Relaxed structures: Cu5Al2

In Cu5Al2 at 2.5 GPa, every Cu atom was replaced by Zn, Cd or Au. Each began in the structure of Cu5Al2, and the atoms and the lattice relaxed at 2.5 GPa within its symmetry.

Cu5Al2 (I4/mmm), at 2.5 GPa, relaxed in LDA (our DFT code):
{"group": "I4/mmm", "cell": {"a": 2.949, "c": 18.567}, "sites": [["Al", "4e", 0, 0, 0.142], ["Cu", "2a", 0, 0, 0], ["Cu", "4e", 0, 0, 0.2851], ["Cu", "4e", 0, 0, 0.4306]]}

Cu5Al2 (I4/mmm), at 2.5 GPa, relaxed in LAK (VASP):
{"group": "I4/mmm", "cell": {"a": 2.998, "c": 19.464}, "sites": [["Al", "4e", 0, 0, 0.1423], ["Cu", "2a", 0, 0, 0], ["Cu", "4e", 0, 0, 0.2856], ["Cu", "4e", 0, 0, 0.4295]]}

Cu5Al2 (I4/mmm), at 2.5 GPa, relaxed in r2SCAN+SOC (our DFT code):
{"group": "I4/mmm", "cell": {"a": 2.972, "c": 19.034}, "sites": [["Al", "4e", 0, 0, 0.1421], ["Cu", "2a", 0, 0, 0], ["Cu", "4e", 0, 0, 0.2852], ["Cu", "4e", 0, 0, 0.4303]]}

Cu5Al2 (I4/mmm), at 2.5 GPa, relaxed in HSE06 (our DFT code):
{"group": "I4/mmm", "cell": {"a": 2.985, "c": 19.43}, "sites": [["Al", "4e", 0, 0, 0.142], ["Cu", "2a", 0, 0, 0], ["Cu", "4e", 0, 0, 0.2854], ["Cu", "4e", 0, 0, 0.4299]]}

Zn5Al2 (I4/mmm), at 2.5 GPa, relaxed in r2SCAN (VASP):
{"group": "I4/mmm", "cell": {"a": 3.461, "c": 17.579}, "sites": [["Al", "4e", 0, 0, 0.1428], ["Zn", "2a", 0, 0, 0], ["Zn", "4e", 0, 0, 0.2862], ["Zn", "4e", 0, 0, 0.4292]]}

Zn5Al2 (I4/mmm), at 2.5 GPa, relaxed in PBEsol (VASP):
{"group": "I4/mmm", "cell": {"a": 3.446, "c": 17.573}, "sites": [["Al", "4e", 0, 0, 0.1427], ["Zn", "2a", 0, 0, 0], ["Zn", "4e", 0, 0, 0.2861], ["Zn", "4e", 0, 0, 0.4293]]}

Zn5Al2 (I4/mmm), at 2.5 GPa, relaxed in LDA (our DFT code):
{"group": "I4/mmm", "cell": {"a": 3.408, "c": 17.293}, "sites": [["Al", "4e", 0, 0, 0.1428], ["Zn", "2a", 0, 0, 0], ["Zn", "4e", 0, 0, 0.2861], ["Zn", "4e", 0, 0, 0.4294]]}

Zn5Al2 (I4/mmm), at 2.5 GPa, relaxed in r2SCAN+SOC (our DFT code):
{"group": "I4/mmm", "cell": {"a": 3.46, "c": 17.564}, "sites": [["Al", "4e", 0, 0, 0.1428], ["Zn", "2a", 0, 0, 0], ["Zn", "4e", 0, 0, 0.2861], ["Zn", "4e", 0, 0, 0.4293]]}

Zn5Al2 (I4/mmm), at 2.5 GPa, relaxed in HSE06 (our DFT code):
{"group": "I4/mmm", "cell": {"a": 3.512, "c": 17.772}, "sites": [["Al", "4e", 0, 0, 0.143], ["Zn", "2a", 0, 0, 0], ["Zn", "4e", 0, 0, 0.286], ["Zn", "4e", 0, 0, 0.4292]]}

Cd5Al2 (I4/mmm), at 2.5 GPa, relaxed in r2SCAN (VASP):
{"group": "I4/mmm", "cell": {"a": 3.85, "c": 19.263}, "sites": [["Al", "4e", 0, 0, 0.1428], ["Cd", "2a", 0, 0, 0], ["Cd", "4e", 0, 0, 0.2843], ["Cd", "4e", 0, 0, 0.4269]]}

Cd5Al2 (I4/mmm), at 2.5 GPa, relaxed in PBEsol (VASP):
{"group": "I4/mmm", "cell": {"a": 3.798, "c": 19.222}, "sites": [["Al", "4e", 0, 0, 0.1428], ["Cd", "2a", 0, 0, 0], ["Cd", "4e", 0, 0, 0.2845], ["Cd", "4e", 0, 0, 0.4269]]}

Cd5Al2 (I4/mmm), at 2.5 GPa, relaxed in LDA (our DFT code):
{"group": "I4/mmm", "cell": {"a": 3.756, "c": 18.889}, "sites": [["Al", "4e", 0, 0, 0.1427], ["Cd", "2a", 0, 0, 0], ["Cd", "4e", 0, 0, 0.2842], ["Cd", "4e", 0, 0, 0.427]]}

Cd5Al2 (I4/mmm), at 2.5 GPa, relaxed in r2SCAN+SOC (our DFT code):
{"group": "I4/mmm", "cell": {"a": 3.845, "c": 19.216}, "sites": [["Al", "4e", 0, 0, 0.1428], ["Cd", "2a", 0, 0, 0], ["Cd", "4e", 0, 0, 0.2844], ["Cd", "4e", 0, 0, 0.427]]}

Cd5Al2 (I4/mmm), at 2.5 GPa, relaxed in HSE06 (our DFT code):
{"group": "I4/mmm", "cell": {"a": 3.859, "c": 19.37}, "sites": [["Al", "4e", 0, 0, 0.143], ["Cd", "2a", 0, 0, 0], ["Cd", "4e", 0, 0, 0.2845], ["Cd", "4e", 0, 0, 0.4272]]}

Au5Al2 (I4/mmm), at 2.5 GPa, relaxed in r2SCAN (VASP):
{"group": "I4/mmm", "cell": {"a": 3.326, "c": 20.68}, "sites": [["Al", "4e", 0, 0, 0.1442], ["Au", "2a", 0, 0, 0], ["Au", "4e", 0, 0, 0.2893], ["Au", "4e", 0, 0, 0.4221]]}

Au5Al2 (I4/mmm), at 2.5 GPa, relaxed in PBEsol (VASP):
{"group": "I4/mmm", "cell": {"a": 3.382, "c": 19.72}, "sites": [["Al", "4e", 0, 0, 0.1443], ["Au", "2a", 0, 0, 0], ["Au", "4e", 0, 0, 0.288], ["Au", "4e", 0, 0, 0.4247]]}

Au5Al2 (I4/mmm), at 2.5 GPa, relaxed in LDA (our DFT code) (doubtful: it relaxed to a cell whose proportions differ from the given one's by over 8%):
{"group": "I4/mmm", "cell": {"a": 3.38, "c": 19.359}, "sites": [["Al", "4e", 0, 0, 0.1444], ["Au", "2a", 0, 0, 0], ["Au", "4e", 0, 0, 0.2877], ["Au", "4e", 0, 0, 0.4255]]}

Au5Al2 (I4/mmm), at 2.5 GPa, relaxed in r2SCAN+SOC (our DFT code) (doubtful: it relaxed to a cell whose proportions differ from the given one's by over 8%):
{"group": "I4/mmm", "cell": {"a": 3.413, "c": 19.609}, "sites": [["Al", "4e", 0, 0, 0.1446], ["Au", "2a", 0, 0, 0], ["Au", "4e", 0, 0, 0.2878], ["Au", "4e", 0, 0, 0.4248]]}

Au5Al2 (I4/mmm), at 2.5 GPa, relaxed in HSE06 (our DFT code) (doubtful: it relaxed to a cell whose proportions differ from the given one's by over 8%):
{"group": "I4/mmm", "cell": {"a": 3.238, "c": 21.77}, "sites": [["Al", "4e", 0, 0, 0.1442], ["Au", "2a", 0, 0, 0], ["Au", "4e", 0, 0, 0.2906], ["Au", "4e", 0, 0, 0.4203]]}
